Relaxed structures: K2SbNbO6

One point defect at a time was put into K2SbNbO6: Sb vacancy; K-on-Sb antisite. The perfect cell has 40 atoms. Its lattice was held, and the atoms relaxed.

A neutral Sb vacancy in K2SbNbO6 (Pmm2), 40-atom cell, spin-polarized, relaxed in PBEsol:
{"group": "Fmm2", "cell": {"a": 15.858, "b": 15.917, "c": 8.009}, "sites": [["K", "16e", 0.1208, 0.1198, 0.995], ["K", "16e", 0.1208, 0.1198, 0.4744], ["Nb", "8b", 0.25, 0.25, 0.2454], ["Nb", "8d", 0.2471, 0, 0.2347], ["O", "4a", 0, 0, 0.4945], ["O", "4a", 0, 0, 0.973], ["O", "8b", 0.25, 0.25, 0.4815], ["O", "8c", 0, 0.1268, 0.7337], ["O", "8c", 0, 0.1315, 0.2339], ["O", "8c", 0, 0.25, 0.9832], ["O", "8d", 0.124, 0, 0.7326], ["O", "8d", 0.1325, 0, 0.2332], ["O", "8d", 0.2498, 0, 0.9823], ["O", "16e", 0.126, 0.2492, 0.7323], ["O", "16e", 0.2485, 0.1261, 0.7307], ["Sb", "4a", 0, 0, 0.7338], ["Sb", "8c", 0, 0.2477, 0.7332]]}

A neutral K-on-Sb antisite in K2SbNbO6 (Pmm2), 40-atom cell, spin-polarized, relaxed in PBEsol:
40
Lattice="-8.0092 0 -0.0143 -3.9905 0 -7.936 -4.0046 -7.9583 -0.0071" pbc="T T T"
Nb -12.06 -7.913 -7.87
O -4.017 -0.026 -6.232
O -11.964 -4.104 -6.127
O -7.959 -3.866 -6.122
K -9.846 -6.025 -5.987
K -6.04 -5.963 -5.985
K -10.047 -1.961 -5.997
K -5.841 -1.917 -5.974
O -7.921 0 -6.048
O -13.844 -7.951 -4.275
O -11.977 -5.949 -4.072
O -7.937 -5.8 -4.149
Sb -11.956 -4.035 -4.121
O -9.954 -4.013 -4.124
Sb -7.951 -3.927 -4.114
O -5.95 -3.948 -4.114
O -3.927 -2.163 -4.137
O -7.973 -2.013 -4.09
O -10.138 -7.953 -4.032
Sb -7.993 -0.002 -3.999
K -3.951 -0.001 -3.327
K -9.891 -2.17 -2.171
K -9.97 -5.883 -2.145
K -5.899 -5.781 -2.149
O -7.953 -3.96 -2.094
O -3.95 -4.003 -2.086
K -5.972 -2.051 -2.146
O -8.094 -0.033 -2.056
O -2.63 -0.009 -1.316
O -5.917 -0.02 -0.316
O -8.047 -6.026 -0.187
O -4.036 -1.948 -0.191
Nb -11.859 -7.889 -0.104
O -3.911 -5.949 -0.128
O -5.97 -4.038 -0.124
O -9.981 -3.945 -0.133
Nb -7.861 -3.935 -0.117
Nb -3.862 -3.906 -0.115
O -7.915 -2.025 -0.127
O -1.943 -0.035 -0.058
